Relaxed structures: V2Pt9Au

In V2Pt9Au, one Pt atom in 18 (site 4 of 4) was replaced by Co or Ni. All runs used one cell of 24 atoms, in which the atoms and the lattice relaxed.

V2Pt9Au (P4/mmm), spin-polarized, relaxed in r2SCAN:
{"group": "P4/mmm", "cell": {"a": 3.912, "c": 11.844}, "sites": [["Au", "1a", 0, 0, 0], ["Pt", "1c", 0.5, 0.5, 0], ["Pt", "2e", 0, 0.5, 0.5], ["Pt", "2h", 0.5, 0.5, 0.3385], ["Pt", "4i", 0, 0.5, 0.1778], ["V", "2g", 0, 0, 0.3288]]}

Co substituting for Pt (site 4 of 4) in V2Pt9Au (P4/mmm), 1 in 18, spin-polarized, relaxed in r2SCAN (doubtful):
24
Lattice="-3.904 3.898 0 3.904 3.898 0 0 -3.898 -11.812" pbc="T T T"
Au 0 -3.885 -11.776
Au 0 -0.013 -11.776
Pt -1.958 1.949 -11.767
Pt 1.958 1.949 -11.767
Co 0 -1.949 -9.769
Pt -1.952 0 -9.729
Pt 1.952 0 -9.729
Pt 0 1.949 -9.692
V 0 0.003 -7.925
Pt -2.026 1.949 -7.857
Pt 2.026 1.949 -7.857
V 0 3.895 -7.925
Pt 0 -1.949 -5.908
Pt -1.952 0 -5.939
Pt 1.952 0 -5.939
Pt 0 1.949 -5.921
Pt -1.949 1.949 -4
Pt 1.949 1.949 -4
V 0 0.003 -3.881
V 0 3.895 -3.881
Pt 0 1.949 -2.082
Pt -1.952 3.898 -2.074
Pt 1.952 3.898 -2.074
Pt 0 5.847 -2.099

Co substituting for Pt (site 4 of 4) in V2Pt9Au (P4/mmm), 1 in 18, spin-polarized, relaxed in PBEsol:
24
Lattice="-3.8907 3.8698 0 3.8907 3.8698 0 0 -3.8698 -11.6484" pbc="T T T"
Au 0 -3.849 -11.608
Au 0 -0.021 -11.608
Pt -1.951 1.935 -11.61
Pt 1.951 1.935 -11.61
Pt -1.945 0 -9.579
Pt 1.945 0 -9.579
Co 0 -1.935 -9.535
Pt 0 1.935 -9.545
V 0 -0.062 -7.874
V 0 3.932 -7.874
Pt -2.017 1.935 -7.74
Pt 2.017 1.935 -7.74
Pt 0 1.935 -5.861
Pt -1.945 0 -5.847
Pt 1.945 0 -5.847
Pt 0 5.805 -5.813
Pt -1.935 1.935 -3.95
Pt 1.935 1.935 -3.95
V 0 0.009 -3.828
V 0 3.861 -3.828
Pt 0 1.935 -2.062
Pt -1.945 3.87 -2.059
Pt 1.945 3.87 -2.059
Pt 0 5.805 -2.073

Ni substituting for Pt (site 4 of 4) in V2Pt9Au (P4/mmm), 1 in 18, spin-polarized, relaxed in r2SCAN (doubtful):
24
Lattice="-3.897 3.9018 0 3.897 3.9018 0 0 -3.9018 -11.7878" pbc="T T T"
Au 0 -3.876 -11.747
Au 0 -0.026 -11.747
Pt -1.946 1.951 -11.741
Pt 1.946 1.951 -11.741
Ni 0 -1.951 -9.716
Pt -1.948 0 -9.703
Pt 1.948 0 -9.703
Pt 0 1.951 -9.671
V 0 -0.001 -7.92
Pt -2.033 1.951 -7.85
Pt 2.033 1.951 -7.85
V 0 3.903 -7.92
Pt -1.948 0 -5.927
Pt 1.948 0 -5.927
Pt 0 1.951 -5.944
Pt 0 5.853 -5.886
Pt -1.937 1.951 -3.993
Pt 1.937 1.951 -3.993
V 0 0 -3.87
V 0 3.902 -3.87
Pt 0 1.951 -2.073
Pt -1.948 3.902 -2.073
Pt 1.948 3.902 -2.073
Pt 0 5.853 -2.089

Ni substituting for Pt (site 4 of 4) in V2Pt9Au (P4/mmm), 1 in 18, spin-polarized, relaxed in PBEsol:
24
Lattice="-3.8798 3.8801 0 3.8798 3.8801 0 0 -3.8801 -11.6436" pbc="T T T"
Au 0 -3.85 -11.599
Au 0 -0.03 -11.599
Pt -1.933 1.94 -11.608
Pt 1.933 1.94 -11.608
Ni 0 -1.94 -9.563
Pt -1.94 0 -9.571
Pt 1.94 0 -9.571
Pt 0 1.94 -9.539
V 0 -0.041 -7.856
V 0 3.922 -7.856
Pt -2.022 1.94 -7.739
Pt 2.022 1.94 -7.739
Pt 0 1.94 -5.879
Pt -1.94 0 -5.848
Pt 1.94 0 -5.848
Pt 0 5.82 -5.805
Pt -1.923 1.94 -3.949
Pt 1.923 1.94 -3.949
V 0 0.004 -3.821
V 0 3.877 -3.821
Pt 0 1.94 -2.057
Pt -1.94 3.88 -2.058
Pt 1.94 3.88 -2.058
Pt 0 5.82 -2.073
